Crystal record: MoTaC2 (P63/mmc)

This crystal was derived from MoVC2 (P63/mmc; itself made from MoN by substitution) by replacing V by Ta.

r2SCAN: meta-GGA DFT (our DFT code), gave the structure
PBEsol: plane-wave DFT (our DFT code), relaxed for itself

Computing times, on virtual CPUs of a shared AMD EPYC server
Method | k-points | One run
r2SCAN (our DFT code) | 15×15×4 | 42 s on 1 CPU
PBEsol (our DFT code) | 15×15×4 | 30 s on 1 CPU
SCAN (VASP) | 15×15×4 | not given
HSE06 (our DFT code) | 12×12×3 | 34 s on 4 CPUs
RPA@r2SCAN (VASP) | n/a | not given
One run is the wall time to compute the 8-atom cell from scratch, at fixed geometry with those k-points, plus any analysis of its bands, orbitals and charges, which differs between methods. The RPA's time for a cell covers about twenty starts of its program, on the primitive cell and several k-meshes, which count as one run.

The formation energy's elemental references include diamond-cubic C. The resistivity is only the part that phonons cause in a perfect, ordered crystal, by the Boltzmann equation with harmonic phonons and no thermal expansion. In tests, half of 74 compounds measured 1.1 to 2 times r2SCAN's value, or 1.2 to 2.1 times PBEsol's, in part from their defects. A quarter measured more, carbides often several times as much, and a few about a third less than was computed. Spin-orbit coupling is left out, and can matter with Ta: in tests with Ta, W, Re, Ir and Pt, leaving it out put the resistivity 4 to 36% low. With a mean free path under about 3 nm a real metal's resistivity begins to saturate. That is left out, and may be why PBEsol puts titanium's and vanadium's about 25% high. Vanadium's is 60% high in r2SCAN, which makes its coupling too strong. The mean over directions is the inverse of the mean conductivity, and is near a polycrystal's value.

The crystal is hexagonal (P63/mmc). Its primitive cell in JSON:
{"lattice_angstrom": [[2.9885, 0.0, 0.0], [-1.4943, 2.5882, 0.0], [0.0, 0.0, 11.3484]], "species": ["C", "C", "C", "C", "Ta", "Ta", "Mo", "Mo"], "fractional": [[0.3333, 0.6667, 0.371], [0.6667, 0.3333, 0.629], [0.6667, 0.3333, 0.871], [0.3333, 0.6667, 0.129], [0.0, 0.0, 0.5], [0.0, 0.0, 0.0], [0.0, 0.0, 0.25], [0.0, 0.0, 0.75]]}

At 0 K, r2SCAN finds no imaginary vibration in a supercell of 400 atoms. The RPA's numerical error is about 5 meV per atom in a crystal with a clear gap and 15 in one without, or at times three times that, so it doesn't resolve smaller differences. In RPA@r2SCAN (VASP), at the r2SCAN geometry, this crystal's formation energy from the elements is −0.219 eV/atom.

Property | r2SCAN | PBEsol
Formation energy (eV/atom) | −0.251 | −0.233
Volume per atom (Å³) | 10.97 | 10.78
Resistivity from phonons at 300 K (mean over directions), in μΩ cm | 40.0 | 29.8
Bulk modulus (GPa) | n/a | 342

It has no band gap in r2SCAN, and the states at the Fermi level are mainly Ta d and Mo d. It has none in HSE06 either.